Computed properties of Ba2SrLa3Ca6 (I4mm)

Ba2SrLa3Ca6 was modelled from BaSr2Ca3 (P4/mmm) by replacing 75% of the Sr by La in an ordered pattern.

r2SCAN: meta-GGA DFT (our DFT code), gave the structure
HSE12s: hybrid DFT (our DFT code), relaxed for itself
PBEsol: plane-wave DFT (our DFT code), relaxed for itself

Computing times, on virtual CPUs of a shared AMD EPYC server
Method | k-points | One run
r2SCAN (our DFT code) | 5×5×5 | 2.6 min on 1 CPU
PBEsol (our DFT code) | 5×5×5 | 98 s on 1 CPU
HSE12s (our DFT code) | 5×5×5 | 80 s on 12 CPUs
One run is the wall time to compute the 12-atom cell from scratch, at fixed geometry with those k-points, plus any analysis of its bands, orbitals and charges, which differs between methods.

HSE12s tends to make a metal's bands too wide and its moments too large, so a GGA is often nearer to measurement. HSE12s is a refit of the screened hybrid HSE06, with more exact exchange of half the range. The density of states is a broadened average over interpolated bands, and can be 20% or more from the value at the Fermi level itself.

The crystal is tetragonal, I4mm (No. 107), with a = 6.204 Å, c = 28.709 Å. Its sites are Ca 4b (0, 1/2, 0.2463), 4b (0, 1/2, 0.0985), 4b (0, 1/2, 0.4052); La 2a (0, 0, 0.1751), 2a (0, 0, 0.6742), 2a (0, 0, 0.3207); Sr 2a (0, 0, 0.8234); Ba 2a (0, 0, 0.0037), 2a (0, 0, 0.5029).

Formation energy (eV/atom): r2SCAN gives 0.077, PBEsol gives 0.092
Volume per atom (Å³): r2SCAN gives 46.04, HSE12s gives 47.41, PBEsol gives 42.49
Bulk modulus (GPa): PBEsol gives 17
Density of states within 0.4 eV of E_F (states/eV per atom): r2SCAN gives 1.42, HSE12s gives 1.27, PBEsol gives 1.50
Shear modulus (GPa): PBEsol gives 10
Debye temperature from elasticity (K): PBEsol gives 164

It has no band gap in r2SCAN. It has none in HSE12s either. PBEsol in the program GPAW has no result, as it didn't converge within the allowed steps.

At 0 K, r2SCAN finds no imaginary vibration at the zone centre. In r2SCAN it is unstable against its elements.